Relaxed structures: BaIr2B2

One point defect at a time was put into BaIr2B2: B vacancy; Ba vacancy; C interstitial. The perfect cell has 25 atoms. Its lattice was held, and the atoms relaxed.

BaIr2B2 (I4/mmm), relaxed in PBEsol (GPAW):
{"group": "I4/mmm", "cell": {"a": 3.912, "c": 11.322}, "sites": [["B", "4e", 0, 0, 0.3201], ["Ba", "2a", 0, 0, 0], ["Ir", "4d", 0, 0.5, 0.25]]}

A neutral B vacancy in BaIr2B2 (I4/mmm), 25-atom cell, relaxed in PBEsol (GPAW):
{"group": "I4", "cell": {"a": 8.748, "c": 11.322}, "sites": [["B", "2a", 0, 0, 0.2829], ["B", "8c", 0.0982, 0.7024, 0.7845], ["B", "8c", 0.104, 0.6987, 0.4158], ["Ba", "2a", 0, 0, 0.6022], ["Ba", "8c", 0.1022, 0.7011, 0.1003], ["Ir", "4b", 0, 0.5, 0.35], ["Ir", "8c", 0.0971, 0.201, 0.35], ["Ir", "8c", 0.1017, 0.2005, 0.848]]}

A neutral Ba vacancy in BaIr2B2 (I4/mmm), 25-atom cell, relaxed in PBEsol (GPAW):
{"group": "I4/m", "cell": {"a": 8.748, "c": 11.322}, "sites": [["B", "4e", 0, 0, 0.3286], ["B", "16i", 0.1006, 0.7013, 0.1859], ["Ba", "8h", 0.1252, 0.6927, 0.5], ["Ir", "4d", 0, 0.5, 0.25], ["Ir", "16i", 0.0985, 0.1987, 0.2541]]}

A neutral C interstitial in BaIr2B2 (I4/mmm), 25-atom cell, relaxed in PBEsol (GPAW):
26
Lattice="1.9561 -5.8683 -5.661 -1.9561 5.8683 -5.661 5.8683 1.9561 5.661" pbc="T T T"
Ir 0.035 1.956 -8.491
Ir 2.002 0.006 -8.415
B 0.019 -0.032 -7.79
Ba 1.937 -1.979 -5.661
C 3.947 0 -5.661
Ba 1.968 2.01 -5.661
B 3.947 0 -4.142
B 3.979 -3.929 -3.532
B 0.019 -0.032 -3.532
B 0.051 3.944 -3.531
B 3.916 3.928 -3.531
Ir 3.941 -1.945 -2.907
Ir 2.002 0.006 -2.907
Ir 5.892 -0.006 -2.907
Ir 3.954 1.945 -2.907
Ir 0.035 1.956 -2.831
Ir 1.985 3.923 -2.754
B 2.008 -1.925 -2.13
B 5.872 -1.94 -2.13
B 2.023 1.94 -2.129
B 1.991 5.868 -1.519
Ba 0.089 0.023 0
Ba 3.947 -0.001 0
Ba 3.971 3.859 0
Ir 5.892 -0.006 2.907
Ir 3.954 1.945 2.907
